Crystal record: CeFeO3 (R-3c)

This crystal was built from LaFeO3 (R-3c) by replacing La by Ce.

GPAW relaxed the cell in PBEsol, with GPAW's PBE PAW data sets, plane waves to 800 eV, Gaussian smearing of 0.1 eV. A copy was also relaxed with the machine-learned potential MACE-MPA-0.

Computing times, on virtual CPUs of a shared Intel Xeon server
Method | k-points | One run
PBEsol (GPAW) | 8×8×8 | 8.2 min on 8 CPUs
MACE-MPA-0 | n/a | under 1 s on 1 CPU
One run is the wall time to compute the 10-atom cell from scratch, at fixed geometry with those k-points, plus any analysis of its bands, orbitals and charges, which differs between methods.

A machine-learned potential finds that this structure, once disturbed, distorts and gains at least 45 meV per atom. PBEsol often misses the gap of magnetic compounds like this one. Bulk CeFeO3 was computed with parallel spins. At its relaxed geometry under PBEsol, one antiparallel start ends about 100 meV per magnetic atom higher, and no other order was tried.

The crystal is trigonal (R-3c). Its primitive cell in extended XYZ format, in Å:
10
Lattice="2.7349 1.579 4.2126 -2.7349 1.579 4.2126 0 -3.158 4.2126" pbc="T T T"
O -0.446 1.579 7.372
O 0.446 -1.579 5.266
O -1.144 -1.176 7.372
O 1.144 1.176 5.266
O 1.591 -0.403 7.372
O -1.591 0.403 5.266
Fe 0 0 0
Fe 0 0 6.319
Ce 0 0 3.159
Ce 0 0 9.478

Volume per atom (Å³): MACE-MPA-0 gives 12.62

At 0 K, MACE-MPA-0 finds it unstable against strain.